Relaxed structures: SnZnO2

Hydrostatic pressure was applied to SnZnO2. The atoms and the lattice relaxed at each pressure.

SnZnO2 (Pm), unstable to distortion according to a learned potential, relaxed in r2SCAN+D3(BJ) (VASP):
{"group": "Pm", "cell": {"a": 4.775, "b": 3.356, "c": 11.001, "beta": 92.57}, "sites": [["O", "1a", 0.0845, 0, 0.0153], ["O", "1a", 0.3562, 0, 0.6707], ["O", "1a", 0.751, 0, 0.3526], ["O", "1b", 0.119, 0.5, 0.8241], ["O", "1b", 0.3856, 0.5, 0.4765], ["O", "1b", 0.7887, 0.5, 0.1575], ["Sn", "1a", 0.0453, 0, 0.2147], ["Sn", "1a", 0.3719, 0, 0.8744], ["Sn", "1b", 0.1003, 0.5, 0.615], ["Zn", "1a", 0.6102, 0, 0.5193], ["Zn", "1b", 0.5252, 0.5, 0.3043], ["Zn", "1b", 0.8621, 0.5, 0.9756]]}

SnZnO2 (Pm), at 4 GPa, relaxed in r2SCAN+D3(BJ) (VASP):
{"group": "Pm", "cell": {"a": 4.667, "b": 3.261, "c": 10.894, "beta": 94.03}, "sites": [["O", "1a", 0.0929, 0, 0.0172], ["O", "1a", 0.3682, 0, 0.6734], ["O", "1a", 0.7634, 0, 0.3555], ["O", "1b", 0.1054, 0.5, 0.8216], ["O", "1b", 0.3798, 0.5, 0.475], ["O", "1b", 0.7786, 0.5, 0.1549], ["Sn", "1a", 0.0495, 0, 0.2153], ["Sn", "1a", 0.3731, 0, 0.8761], ["Sn", "1b", 0.098, 0.5, 0.6129], ["Zn", "1a", 0.6217, 0, 0.5223], ["Zn", "1b", 0.5206, 0.5, 0.3032], ["Zn", "1b", 0.8488, 0.5, 0.9727]]}

SnZnO2 (Pm), at 4 GPa, relaxed in PBE+D3(BJ) (VASP):
{"group": "Pm", "cell": {"a": 4.679, "b": 3.299, "c": 10.96, "beta": 94.81}, "sites": [["O", "1a", 0.0964, 0, 0.0181], ["O", "1a", 0.3679, 0, 0.6729], ["O", "1a", 0.7645, 0, 0.3566], ["O", "1b", 0.1041, 0.5, 0.8214], ["O", "1b", 0.3746, 0.5, 0.4732], ["O", "1b", 0.7781, 0.5, 0.1548], ["Sn", "1a", 0.0529, 0, 0.2168], ["Sn", "1a", 0.3767, 0, 0.8767], ["Sn", "1b", 0.0925, 0.5, 0.6118], ["Zn", "1a", 0.6153, 0, 0.5224], ["Zn", "1b", 0.5238, 0.5, 0.3026], ["Zn", "1b", 0.8531, 0.5, 0.9726]]}

SnZnO2 (Pm), at 8 GPa, relaxed in r2SCAN+D3(BJ) (VASP):
{"group": "Pm", "cell": {"a": 4.6, "b": 3.197, "c": 10.806, "beta": 94.9}, "sites": [["O", "1a", 0.1019, 0, 0.0192], ["O", "1a", 0.3765, 0, 0.6753], ["O", "1a", 0.7685, 0, 0.3568], ["O", "1b", 0.0984, 0.5, 0.8204], ["O", "1b", 0.3735, 0.5, 0.4736], ["O", "1b", 0.7711, 0.5, 0.1528], ["Sn", "1a", 0.0506, 0, 0.2161], ["Sn", "1a", 0.3773, 0, 0.8772], ["Sn", "1b", 0.0956, 0.5, 0.6123], ["Zn", "1a", 0.6252, 0, 0.5236], ["Zn", "1b", 0.5156, 0.5, 0.3014], ["Zn", "1b", 0.8458, 0.5, 0.9713]]}

SnZnO2 (Pm), at 8 GPa, relaxed in PBE+D3(BJ) (VASP):
{"group": "Pm", "cell": {"a": 4.613, "b": 3.23, "c": 10.854, "beta": 95.86}, "sites": [["O", "1a", 0.1048, 0, 0.02], ["O", "1a", 0.3752, 0, 0.6748], ["O", "1a", 0.773, 0, 0.3589], ["O", "1b", 0.0955, 0.5, 0.8197], ["O", "1b", 0.3672, 0.5, 0.4713], ["O", "1b", 0.7717, 0.5, 0.1529], ["Sn", "1a", 0.0558, 0, 0.2178], ["Sn", "1a", 0.379, 0, 0.8779], ["Sn", "1b", 0.0891, 0.5, 0.6106], ["Zn", "1a", 0.6176, 0, 0.5241], ["Zn", "1b", 0.5225, 0.5, 0.3012], ["Zn", "1b", 0.8485, 0.5, 0.9708]]}

SnZnO2 (Pm), at 12 GPa, relaxed in r2SCAN+D3(BJ) (VASP):
{"group": "Pm", "cell": {"a": 4.549, "b": 3.146, "c": 10.732, "beta": 95.59}, "sites": [["O", "1a", 0.1085, 0, 0.0207], ["O", "1a", 0.3825, 0, 0.6767], ["O", "1a", 0.7739, 0, 0.3582], ["O", "1b", 0.0917, 0.5, 0.8192], ["O", "1b", 0.3677, 0.5, 0.4722], ["O", "1b", 0.7659, 0.5, 0.1514], ["Sn", "1a", 0.0527, 0, 0.2168], ["Sn", "1a", 0.3797, 0, 0.8779], ["Sn", "1b", 0.0928, 0.5, 0.6118], ["Zn", "1a", 0.6262, 0, 0.5244], ["Zn", "1b", 0.5148, 0.5, 0.3003], ["Zn", "1b", 0.8435, 0.5, 0.9704]]}

SnZnO2 (Pm), at 12 GPa, relaxed in PBE+D3(BJ) (VASP):
{"group": "Pm", "cell": {"a": 4.567, "b": 3.173, "c": 10.76, "beta": 96.77}, "sites": [["O", "1a", 0.1124, 0, 0.0218], ["O", "1a", 0.3807, 0, 0.6762], ["O", "1a", 0.7793, 0, 0.3609], ["O", "1b", 0.0888, 0.5, 0.8183], ["O", "1b", 0.3602, 0.5, 0.4695], ["O", "1b", 0.7665, 0.5, 0.1513], ["Sn", "1a", 0.0576, 0, 0.219], ["Sn", "1a", 0.3813, 0, 0.8789], ["Sn", "1b", 0.086, 0.5, 0.6095], ["Zn", "1a", 0.6174, 0, 0.5253], ["Zn", "1b", 0.5225, 0.5, 0.2999], ["Zn", "1b", 0.8472, 0.5, 0.9694]]}

SnZnO2 (Pm), at 16 GPa, relaxed in r2SCAN+D3(BJ) (VASP):
{"group": "Pm", "cell": {"a": 4.513, "b": 3.097, "c": 10.663, "beta": 96.24}, "sites": [["O", "1a", 0.1141, 0, 0.0219], ["O", "1a", 0.3879, 0, 0.678], ["O", "1a", 0.7788, 0, 0.3597], ["O", "1b", 0.0855, 0.5, 0.8178], ["O", "1b", 0.3628, 0.5, 0.4711], ["O", "1b", 0.761, 0.5, 0.1499], ["Sn", "1a", 0.0538, 0, 0.2175], ["Sn", "1a", 0.3813, 0, 0.8785], ["Sn", "1b", 0.0908, 0.5, 0.6112], ["Zn", "1a", 0.6269, 0, 0.5256], ["Zn", "1b", 0.5149, 0.5, 0.2995], ["Zn", "1b", 0.8423, 0.5, 0.9692]]}

SnZnO2 (Pm), at 16 GPa, relaxed in PBE+D3(BJ) (VASP):
{"group": "Pm", "cell": {"a": 4.536, "b": 3.126, "c": 10.67, "beta": 97.67}, "sites": [["O", "1a", 0.1195, 0, 0.0235], ["O", "1a", 0.3851, 0, 0.6774], ["O", "1a", 0.7842, 0, 0.3627], ["O", "1b", 0.0835, 0.5, 0.817], ["O", "1b", 0.3537, 0.5, 0.4677], ["O", "1b", 0.762, 0.5, 0.1497], ["Sn", "1a", 0.0586, 0, 0.2203], ["Sn", "1a", 0.3834, 0, 0.88], ["Sn", "1b", 0.0833, 0.5, 0.6084], ["Zn", "1a", 0.616, 0, 0.5264], ["Zn", "1b", 0.5231, 0.5, 0.2986], ["Zn", "1b", 0.8477, 0.5, 0.9682]]}
